Computed properties of Ta4NbV2 (P21/m)

This crystal was derived from Ta4Nb3 (R-3m) by replacing 66.7% of the Nb by V in an ordered pattern.

How was it computed?
PBEsol: plane-wave DFT (Quantum ESPRESSO), gave the structure
PET-OMat-S: machine-learned potential, relaxed for itself
TASK: meta-GGA DFT (VASP), at the PBEsol geometry

Computing times, on virtual CPUs of a shared Intel Xeon server
Method | k-points | One run
PBEsol (Quantum ESPRESSO) | 7×5×4 | 4.7 min on 16 CPUs
r2SCAN (VASP) | 7×5×4 | not given
TASK (VASP) | 7×5×4 | not given
PET-OMat-S | n/a | under 1 s on 1 CPU
One run is the wall time to compute the 14-atom cell from scratch, at fixed geometry with those k-points, plus any analysis of its bands, orbitals and charges, which differs between methods.

TASK is a meta-GGA for band gaps, whose exchange depends strongly on the kinetic energy density, with LDA correlation. The density of states is a broadened average over interpolated bands, and can be 20% or more from the value at the Fermi level itself.

What does the calculation predict?
Formation energy (eV/atom): PBEsol gives 0.035, PET-OMat-S gives 0.036
Volume per atom (Å³): PBEsol gives 16.31, PET-OMat-S gives 16.97
Bulk modulus (GPa): PET-OMat-S gives 177
Density of states within 0.4 eV of E_F (states/eV per atom): PBEsol gives 1.42, TASK gives 1.29

It has no band gap in PBEsol, and the states at the Fermi level are mainly Ta d and V d.

What is known of its stability?
At 0 K, PET-OMat-S finds no imaginary vibration in a supercell of 56 atoms. In PBEsol it is unstable against its elements.

Where are the atoms?
data_Ta4NbV2
_symmetry_space_group_name_H-M 'P21/m'
_symmetry_Int_Tables_number 11
_cell_length_a 6.951
_cell_length_b 4.522
_cell_length_c 7.844
_cell_angle_alpha 90
_cell_angle_beta 112.13
_cell_angle_gamma 90
loop_
_atom_site_label
_atom_site_fract_x
_atom_site_fract_y
_atom_site_fract_z
V1 0.0016 0.25 0.2467
Nb1 0.2884 0.25 0.6792
V2 0.2846 0.75 0.1777
Ta1 0.5818 0.25 0.1072
Ta2 0.4157 0.25 0.3847
Ta3 0.1344 0.25 0.9664
Ta4 0.1394 0.75 0.4574